Relaxed structures: Ge7C

One point defect at a time was put into Ge7C: Ge vacancy (site 1 of 7); Ge vacancy (site 7 of 7). The perfect cell has 32 atoms. Its lattice was held, and the atoms relaxed.

Ge7C (Imm2), relaxed in r2SCAN:
{"group": "Imm2", "cell": {"a": 3.821, "b": 25.052, "c": 6.616}, "sites": [["C", "4d", 0, 0.3243, 0.006], ["Ge", "4d", 0, 0.0496, 0.6509], ["Ge", "4d", 0, 0.075, 0.9967], ["Ge", "4d", 0, 0.1701, 0.9954], ["Ge", "4d", 0, 0.1996, 0.3582], ["Ge", "4d", 0, 0.2982, 0.3033], ["Ge", "4d", 0, 0.4054, 0.005], ["Ge", "4d", 0, 0.4515, 0.6846]]}

A neutral Ge vacancy (site 1 of 7) in Ge7C (Imm2), 32-atom cell, relaxed in r2SCAN (doubtful: the result may have an error that comes from the set-up or the analysis):
31
Lattice="3.8215 0 -6.6156 3.8215 0 6.6156 -1.9107 -12.5262 -3.3078" pbc="T T T"
Ge 1.634 -11.252 -7.434
Ge 3.822 -4.278 -6.595
Ge 3.82 -1.89 -6.582
Ge 1.832 -7.563 -5.7
Ge 1.898 -5.058 -5.301
Ge -0.002 -11.256 -4.933
Ge 3.825 -11.253 -4.5
Ge 3.827 -1.218 -4.293
Ge 1.888 -8.329 -3.282
C 1.9 -4.423 -3.347
Ge 1.909 -2.397 -3.338
Ge 1.836 -10.737 -3.237
Ge 0.005 -5.026 -2.374
Ge 3.817 -5.02 -2.387
Ge -0.001 -7.497 -1.996
Ge 3.82 -7.53 -1.979
Ge 1.905 -1.162 -1.236
Ge 5.736 -1.166 -1.239
Ge 2.186 -11.254 -0.822
Ge 0 -10.207 -0.071
C 0.002 -8.153 -0.057
C 3.818 -7.793 -0.029
Ge 3.82 -4.266 0.008
Ge 3.821 -1.88 0.021
Ge 1.982 -7.56 0.919
Ge 1.923 -5.054 1.318
Ge 3.821 -1.216 2.312
Ge 1.93 -8.331 3.336
C 1.929 -4.409 3.27
Ge 1.918 -2.378 3.271
Ge 1.987 -10.738 3.382

A neutral Ge vacancy (site 1 of 7) in Ge7C (Imm2), 32-atom cell, relaxed in PBEsol (doubtful: the result may have an error that comes from the set-up or the analysis):
31
Lattice="3.8135 0 -6.6012 3.8135 0 6.6012 -1.9067 -12.5103 -3.3006" pbc="T T T"
Ge 1.556 -11.204 -7.371
Ge 3.814 -4.269 -6.587
Ge 3.81 -1.873 -6.547
Ge 1.834 -7.57 -5.707
Ge 1.895 -5.065 -5.288
Ge -0.006 -11.224 -4.928
Ge 3.813 -11.222 -4.509
Ge 3.813 -1.19 -4.251
Ge 1.885 -8.333 -3.288
C 1.896 -4.438 -3.338
Ge 1.906 -2.418 -3.329
Ge 1.818 -10.752 -3.21
Ge 0.006 -5.009 -2.387
Ge 3.81 -5.019 -2.401
Ge 0 -7.477 -2.001
Ge 3.812 -7.531 -1.98
Ge 1.902 -1.154 -1.234
Ge 5.723 -1.152 -1.248
Ge 2.255 -11.203 -0.776
Ge 0 -10.17 -0.109
C 0 -8.127 -0.066
C 3.81 -7.803 -0.035
Ge 3.815 -4.266 -0.003
Ge 3.815 -1.87 0.042
Ge 1.974 -7.566 0.897
Ge 1.921 -5.058 1.314
Ge 3.82 -1.189 2.338
Ge 1.925 -8.334 3.316
C 1.927 -4.418 3.26
Ge 1.914 -2.396 3.257
Ge 1.992 -10.751 3.394

A neutral Ge vacancy (site 7 of 7) in Ge7C (Imm2), 32-atom cell, relaxed in r2SCAN:
31
Lattice="3.8215 0 -6.6156 3.8215 0 6.6156 -1.9107 -12.5262 -3.3078" pbc="T T T"
Ge 1.976 -11.204 -7.575
Ge 1.98 -7.625 -5.6
Ge 1.986 -5.073 -5.234
Ge 0.268 -11.068 -4.338
Ge 3.679 -11.057 -4.332
Ge 3.891 -1.175 -4.278
Ge 1.968 -8.992 -3.316
C 1.968 -4.324 -3.3
Ge 1.973 -2.264 -3.276
Ge 0.121 -5.024 -2.351
Ge 3.82 -5.033 -2.357
Ge 0.172 -7.58 -2.011
Ge 3.768 -7.59 -2.015
Ge 1.973 -11.105 -1.163
Ge 2.028 -1.056 -1.133
Ge 5.74 -1.042 -1.146
Ge 0.092 -10.142 0.036
Ge 3.857 -10.141 0.034
C 0.077 -8.123 -0.026
C 3.864 -8.119 -0.026
Ge 0.049 -4.219 0.047
Ge 0.054 -1.792 0.03
Ge 3.894 -4.31 0.061
Ge 3.895 -1.917 0.085
Ge 1.961 -7.502 0.975
Ge 1.956 -5.018 1.337
Ge 3.878 -1.119 2.336
C 1.975 -4.372 3.302
Ge 1.974 -2.301 3.345
Ge 1.978 -10.602 3.351
Ge 1.972 -8.22 3.389

A neutral Ge vacancy (site 7 of 7) in Ge7C (Imm2), 32-atom cell, relaxed in PBEsol:
31
Lattice="3.8135 0 -6.6012 3.8135 0 6.6012 -1.9067 -12.5103 -3.3006" pbc="T T T"
Ge 1.979 -11.172 -7.541
Ge 1.978 -7.609 -5.623
Ge 1.989 -5.066 -5.225
Ge 0.338 -11.04 -4.295
Ge 3.588 -11.031 -4.282
Ge 3.884 -1.162 -4.248
Ge 1.958 -8.891 -3.319
C 1.966 -4.342 -3.297
Ge 1.973 -2.291 -3.266
Ge 0.112 -5.015 -2.36
Ge 3.822 -5.026 -2.369
Ge 0.16 -7.567 -2.002
Ge 3.767 -7.579 -2.006
Ge 1.975 -11.08 -1.236
Ge 5.717 -1.036 -1.154
Ge 2.036 -1.053 -1.135
Ge 3.834 -10.12 0.045
C 0.076 -8.104 -0.026
C 3.858 -8.097 -0.025
Ge 0.051 -4.203 0.04
Ge 0.053 -1.767 0.034
Ge 0.118 -10.124 0.053
Ge 3.883 -4.324 0.056
Ge 3.891 -1.927 0.109
Ge 1.954 -7.507 0.96
Ge 1.946 -5.022 1.34
Ge 3.869 -1.108 2.362
Ge 1.968 -10.643 3.327
C 1.968 -4.391 3.297
Ge 1.967 -2.33 3.34
Ge 1.966 -8.241 3.375
